Tetragonal Ba2Mg from first principles

The starting structure is that of Sr2Mg (I4/mcm), with Sr replaced by Ba.

How was it computed?
GPAW relaxed the cell in PBEsol, with GPAW's PBE PAW data sets, plane waves to 550 eV, Gaussian smearing of 0.1 eV. A copy was also relaxed with the machine-learned potential MACE-MPA-0.

Computing times, on virtual CPUs of a shared server
Method | k-points | One run
PBEsol (GPAW) | 6×6×6 | 1.8 min on 6 CPUs
MACE-MPA-0 | n/a | under 1 s on 1 CPU
One run is the wall time to compute the 6-atom cell from scratch, at fixed geometry with those k-points, plus any analysis of its bands, orbitals and charges, which differs between methods.

The density of states is a broadened average over interpolated bands, and can be 20% or more from the value at the Fermi level itself.

Where are the atoms?
The crystal is tetragonal (I4/mcm). Its primitive cell in extended XYZ format, in Å:
6
Lattice="-4.4617 4.4617 3.5797 4.4617 -4.4617 3.5797 4.4617 4.4617 -3.5797" pbc="T T T"
Mg 0 0 1.79
Mg 0 0 5.37
Ba 2.955 1.507 3.58
Ba 1.507 2.955 0
Ba 5.969 1.507 0
Ba -1.507 2.955 3.58

What is known of its stability?
At 0 K, local-orbital PBEsol in the program SIESTA finds no imaginary vibration at the zone centre, though MACE-MPA-0 finds it unstable, with imaginary vibration at the zone centre (down to 35i cm⁻¹).

What does the calculation predict?
Property | PBEsol | MACE-MPA-0
Formation energy (eV/atom) | 0.020 | 0.011
Volume per atom (Å³) | 47.51 | 50.42
Bulk modulus (GPa) | n/a | 10
Density of states at E_F (states/eV per atom) | 1.51 | n/a
Shear modulus (GPa) | n/a | 4
Highest phonon at Γ (cm⁻¹) | n/a | 129

It has no band gap in PBEsol, and the states at the Fermi level are mainly Ba d and Ba p. Local-orbital PBEsol in the program SIESTA disagrees on the highest TO phonon at Γ, giving 168 cm⁻¹.